Relaxed structures: CuInS2

The crystal structure of CuInS2 was changed from I-42d to P3m1, R3m or P-4m2. The composition was held, and the atoms and the lattice relaxed within each structure's symmetry.

CuInS2 (I-42d), relaxed in vdW-DF2 (VASP):
{"group": "I-42d", "cell": {"a": 5.741, "c": 11.555}, "sites": [["Cu", "4a", 0, 0, 0], ["In", "4b", 0, 0, 0.5], ["S", "8d", 0.2239, 0.75, 0.125]]}

CuInS2 (I-42d), relaxed in WC (SIESTA):
{"group": "I-42d", "cell": {"a": 5.506, "c": 11.136}, "sites": [["Cu", "4a", 0, 0, 0], ["In", "4b", 0, 0, 0.5], ["S", "8d", 0.2171, 0.75, 0.125]]}

CuInS2 (P3m1), relaxed in r2SCAN (our DFT code):
{"group": "P3m1", "cell": {"a": 3.905, "c": 6.449}, "sites": [["Cu", "1a", 0, 0, 0.0017], ["In", "1b", "1/3", "2/3", 0.4526], ["S", "1a", 0, 0, 0.6354], ["S", "1b", "1/3", "2/3", 0.0798]]}

CuInS2 (P3m1), relaxed in vdW-DF2 (VASP):
{"group": "P3m1", "cell": {"a": 4.064, "c": 6.723}, "sites": [["Cu", "1a", 0, 0, 0.0067], ["In", "1b", "1/3", "2/3", 0.4523], ["S", "1a", 0, 0, 0.6299], ["S", "1b", "1/3", "2/3", 0.0806]]}

CuInS2 (P3m1), relaxed in WC (SIESTA):
{"group": "P3m1", "cell": {"a": 3.897, "c": 6.432}, "sites": [["Cu", "1a", 0, 0, 0.004], ["In", "1b", "1/3", "2/3", 0.4518], ["S", "1a", 0, 0, 0.6387], ["S", "1b", "1/3", "2/3", 0.0751]]}

CuInS2 (R3m), relaxed in r2SCAN (our DFT code):
{"group": "R3m", "cell": {"a": 3.919, "c": 19.171}, "sites": [["Cu", "3a", 0, 0, 0.0002], ["In", "3a", 0, 0, 0.5194], ["S", "3a", 0, 0, 0.1257], ["S", "3a", 0, 0, 0.6445]]}

CuInS2 (R3m), relaxed in vdW-DF2 (VASP):
{"group": "R3m", "cell": {"a": 4.074, "c": 20.018}, "sites": [["Cu", "3a", 0, 0, 0.9993], ["In", "3a", 0, 0, 0.5192], ["S", "3a", 0, 0, 0.1274], ["S", "3a", 0, 0, 0.6438]]}

CuInS2 (R3m), relaxed in WC (SIESTA):
{"group": "R3m", "cell": {"a": 3.909, "c": 19.117}, "sites": [["Cu", "3a", 0, 0, 0.9997], ["In", "3a", 0, 0, 0.4806], ["S", "3a", 0, 0, 0.3541], ["S", "3a", 0, 0, 0.8759]]}

CuInS2 (P-4m2), relaxed in vdW-DF2 (VASP):
{"group": "P-4m2", "cell": {"a": 4.083, "c": 5.71}, "sites": [["Cu", "1a", 0, 0, 0], ["In", "1c", 0.5, 0.5, 0.5], ["S", "2g", 0, 0.5, 0.224]]}

CuInS2 (P-4m2), relaxed in WC (SIESTA):
{"group": "P-4m2", "cell": {"a": 3.932, "c": 5.461}, "sites": [["Cu", "1a", 0, 0, 0], ["In", "1c", 0.5, 0.5, 0.5], ["S", "2g", 0, 0.5, 0.2176]]}
